Tetragonal TiNb2N3 from first principles

This crystal was built from HfNb2N3 (P4/mmm; itself made from NbN by substitution) by replacing Hf by Ti.

VASP relaxed the cell in r2SCAN, with PBE PAW potentials (N, Ti_sv, Nb_sv), a 520 eV cutoff, Gaussian smearing of 0.1 eV. A copy was also relaxed with PBEsol (VASP) and the machine-learned potential PET-OMat-S.

Computing times, on virtual CPUs of a shared server
Method | k-points | One run
r2SCAN (VASP) | 11×11×3 | not given
r2SCAN (GPAW) | 11×11×3 | 5.6 min on 8 CPUs
PBEsol (VASP) | 11×11×3 | not given
PET-OMat-S | n/a | under 1 s on 1 CPU
One run is the wall time to compute the 12-atom cell from scratch, at fixed geometry with those k-points, plus any analysis of its bands, orbitals and charges, which differs between methods.

A machine-learned potential finds that this structure, once disturbed, distorts and gains at least 20 meV per atom. The density of states is a broadened average over interpolated bands, and can be 20% or more from the value at the Fermi level itself.

Method | Formation energy (eV/atom) | Volume per atom (Å³) | Bulk modulus (GPa) | Density of states within 0.4 eV of E_F (states/eV per atom)
r2SCAN | −1.424 | 10.37 | n/a | 0.46
PBEsol | −1.457 | 10.14 | n/a | 0.46
PET-OMat-S | −1.186 | 10.63 | 275 | n/a

It has no band gap in r2SCAN, and the states at the Fermi level are mainly Nb d and Ti d.

At 0 K, PET-OMat-S finds it unstable, with imaginary vibration at the zone centre (down to 184i cm⁻¹).

The crystal is tetragonal (P4/mmm). Its primitive cell in fractional coordinates:
a, b, c = 3.086, 3.086, 13.07 Å; α, β, γ = 90°, 90°, 90°
N 0 0 0.6663
N 0.5 0.5 0.8281
N 0 0 0
N 0.5 0.5 0.1719
N 0 0 0.3337
N 0.5 0.5 0.5
Nb 0 0 0.8312
Nb 0.5 0.5 0
Nb 0 0 0.1688
Nb 0 0 0.5
Ti 0.5 0.5 0.3365
Ti 0.5 0.5 0.6636